Relaxed structures: Mo3VS6Se2

One point defect at a time was put into Mo3VS6Se2: V-on-S antisite (site 6 of 6); Mo vacancy (site 2 of 3). The perfect cell has 36 atoms. Its lattice was held, and the atoms relaxed.

Mo3VS6Se2 (P3m1), spin-polarized, relaxed in rVV10:
{"group": "P3m1", "cell": {"a": 3.251, "c": 24.918}, "sites": [["Mo", "1a", 0, 0, 0.3815], ["Mo", "1c", "2/3", "1/3", 0.1251], ["Mo", "1c", "2/3", "1/3", 0.6272], ["S", "1a", 0, 0, 0.1872], ["S", "1a", 0, 0, 0.5645], ["S", "1a", 0, 0, 0.69], ["S", "1c", "2/3", "1/3", 0.4435], ["S", "1c", "2/3", "1/3", 0.8118], ["S", "1c", "2/3", "1/3", 0.9309], ["Se", "1a", 0, 0, 0.0553], ["Se", "1c", "2/3", "1/3", 0.3118], ["V", "1a", 0, 0, 0.8713]]}

A neutral V-on-S antisite (site 6 of 6) in Mo3VS6Se2 (P3m1), 36-atom cell, spin-polarized, relaxed in rVV10:
{"group": "P31m", "cell": {"a": 5.631, "c": 24.918}, "sites": [["Mo", "1a", 0, 0, 0.3797], ["Mo", "1a", 0, 0, 0.8744], ["Mo", "2b", "1/3", "2/3", 0.3789], ["Mo", "2b", "1/3", "2/3", 0.8744], ["Mo", "3c", 0, 0.331, 0.6131], ["S", "1a", 0, 0, 0.073], ["S", "1a", 0, 0, 0.1921], ["S", "2b", "1/3", "2/3", 0.073], ["S", "2b", "1/3", "2/3", 0.1922], ["S", "2b", "1/3", "2/3", 0.552], ["S", "3c", 0, 0.3321, 0.3162], ["S", "3c", 0, 0.3332, 0.8121], ["S", "3c", 0, 0.3348, 0.4431], ["Se", "1a", 0, 0, 0.6815], ["Se", "2b", "1/3", "2/3", 0.683], ["Se", "3c", 0, 0.3334, 0.9443], ["V", "1a", 0, 0, 0.5092], ["V", "3c", 0, 0.3333, 0.1325]]}

A neutral Mo vacancy (site 2 of 3) in Mo3VS6Se2 (P3m1), 36-atom cell, spin-polarized, relaxed in rVV10:
{"group": "P31m", "cell": {"a": 5.631, "c": 24.918}, "sites": [["Mo", "2b", "1/3", "2/3", 0.612], ["Mo", "3c", 0, 0.6664, 0.3736], ["Mo", "3c", 0, 0.6666, 0.8757], ["S", "1a", 0, 0, 0.3108], ["S", "1a", 0, 0, 0.4361], ["S", "1a", 0, 0, 0.8134], ["S", "2b", "1/3", "2/3", 0.3107], ["S", "2b", "1/3", "2/3", 0.4364], ["S", "2b", "1/3", "2/3", 0.8136], ["S", "3c", 0, 0.665, 0.5558], ["S", "3c", 0, 0.6667, 0.1891], ["S", "3c", 0, 0.6667, 0.07], ["Se", "1a", 0, 0, 0.9453], ["Se", "2b", "1/3", "2/3", 0.9454], ["Se", "3c", 0, 0.6615, 0.6861], ["V", "1a", 0, 0, 0.1297], ["V", "2b", "1/3", "2/3", 0.1297]]}
